Relaxed structures: VPt3

In VPt3, one Pt atom in 24 was replaced by Mg, Cr or W. All runs used one cell of 32 atoms, in which the atoms and the lattice relaxed.

Mg substituting for Pt in VPt3 (Pm-3m), 1 in 24, spin-polarized, relaxed in r2SCAN:
{"group": "P4/mmm", "cell": {"a": 7.818, "c": 7.775}, "sites": [["Mg", "1a", 0, 0, 0], ["Pt", "1b", 0, 0, 0.5], ["Pt", "1c", 0.5, 0.5, 0], ["Pt", "1d", 0.5, 0.5, 0.5], ["Pt", "2e", 0, 0.5, 0.5], ["Pt", "2f", 0, 0.5, 0], ["Pt", "8s", 0, 0.2489, 0.2444], ["Pt", "8t", 0.2489, 0.5, 0.252], ["V", "4j", 0.2575, 0.2575, 0], ["V", "4k", 0.2483, 0.2483, 0.5]]}

Mg substituting for Pt in VPt3 (Pm-3m), 1 in 24, spin-polarized, relaxed in PBEsol:
{"group": "P4/mmm", "cell": {"a": 7.759, "c": 7.722}, "sites": [["Mg", "1a", 0, 0, 0], ["Pt", "1b", 0, 0, 0.5], ["Pt", "1c", 0.5, 0.5, 0], ["Pt", "1d", 0.5, 0.5, 0.5], ["Pt", "2e", 0, 0.5, 0.5], ["Pt", "2f", 0, 0.5, 0], ["Pt", "8s", 0, 0.2492, 0.2453], ["Pt", "8t", 0.249, 0.5, 0.2518], ["V", "4j", 0.2574, 0.2574, 0], ["V", "4k", 0.2484, 0.2484, 0.5]]}

Mg substituting for Pt in VPt3 (Pm-3m), 1 in 24, spin-polarized, relaxed in HSE06:
{"group": "P4/mmm", "cell": {"a": 7.826, "c": 7.778}, "sites": [["Mg", "1a", 0, 0, 0], ["Pt", "1b", 0, 0, 0.5], ["Pt", "1c", 0.5, 0.5, 0], ["Pt", "1d", 0.5, 0.5, 0.5], ["Pt", "2e", 0, 0.5, 0.5], ["Pt", "2f", 0, 0.5, 0], ["Pt", "8s", 0, 0.2487, 0.2448], ["Pt", "8t", 0.249, 0.5, 0.2518], ["V", "4j", 0.2568, 0.2568, 0], ["V", "4k", 0.2484, 0.2484, 0.5]]}

Cr substituting for Pt in VPt3 (Pm-3m), 1 in 24, spin-polarized, relaxed in r2SCAN:
{"group": "P4/mmm", "cell": {"a": 7.816, "c": 7.756}, "sites": [["Cr", "1a", 0, 0, 0], ["Pt", "1b", 0, 0, 0.5], ["Pt", "1c", 0.5, 0.5, 0], ["Pt", "1d", 0.5, 0.5, 0.5], ["Pt", "2e", 0, 0.5, 0.5], ["Pt", "2f", 0, 0.5, 0], ["Pt", "8s", 0, 0.2479, 0.2429], ["Pt", "8t", 0.2491, 0.5, 0.2517], ["V", "4j", 0.2555, 0.2555, 0], ["V", "4k", 0.2486, 0.2486, 0.5]]}

Cr substituting for Pt in VPt3 (Pm-3m), 1 in 24, spin-polarized, relaxed in PBEsol (doubtful):
{"group": "P4/mmm", "cell": {"a": 7.712, "c": 7.74}, "sites": [["Cr", "1a", 0, 0, 0], ["Pt", "1b", 0, 0, 0.5], ["Pt", "1c", 0.5, 0.5, 0], ["Pt", "1d", 0.5, 0.5, 0.5], ["Pt", "2e", 0, 0.5, 0.5], ["Pt", "2f", 0, 0.5, 0], ["Pt", "8s", 0, 0.2476, 0.2439], ["Pt", "8t", 0.2493, 0.5, 0.2509], ["V", "4j", 0.2475, 0.2475, 0], ["V", "4k", 0.2494, 0.2494, 0.5]]}

Cr substituting for Pt in VPt3 (Pm-3m), 1 in 24, spin-polarized, relaxed in HSE06:
{"group": "P4/mmm", "cell": {"a": 7.824, "c": 7.766}, "sites": [["Cr", "1a", 0, 0, 0], ["Pt", "1b", 0, 0, 0.5], ["Pt", "1c", 0.5, 0.5, 0], ["Pt", "1d", 0.5, 0.5, 0.5], ["Pt", "2e", 0, 0.5, 0.5], ["Pt", "2f", 0, 0.5, 0], ["Pt", "8s", 0, 0.2482, 0.2435], ["Pt", "8t", 0.2491, 0.5, 0.2521], ["V", "4j", 0.2559, 0.2559, 0], ["V", "4k", 0.2484, 0.2484, 0.5]]}

W substituting for Pt in VPt3 (Pm-3m), 1 in 24, spin-polarized, relaxed in r2SCAN:
{"group": "P4/mmm", "cell": {"a": 7.79, "c": 7.819}, "sites": [["Pt", "1b", 0, 0, 0.5], ["Pt", "1c", 0.5, 0.5, 0], ["Pt", "1d", 0.5, 0.5, 0.5], ["Pt", "2e", 0, 0.5, 0.5], ["Pt", "2f", 0, 0.5, 0], ["Pt", "8s", 0, 0.2493, 0.2441], ["Pt", "8t", 0.2499, 0.5, 0.2507], ["V", "4j", 0.2505, 0.2505, 0], ["V", "4k", 0.2494, 0.2494, 0.5], ["W", "1a", 0, 0, 0]]}
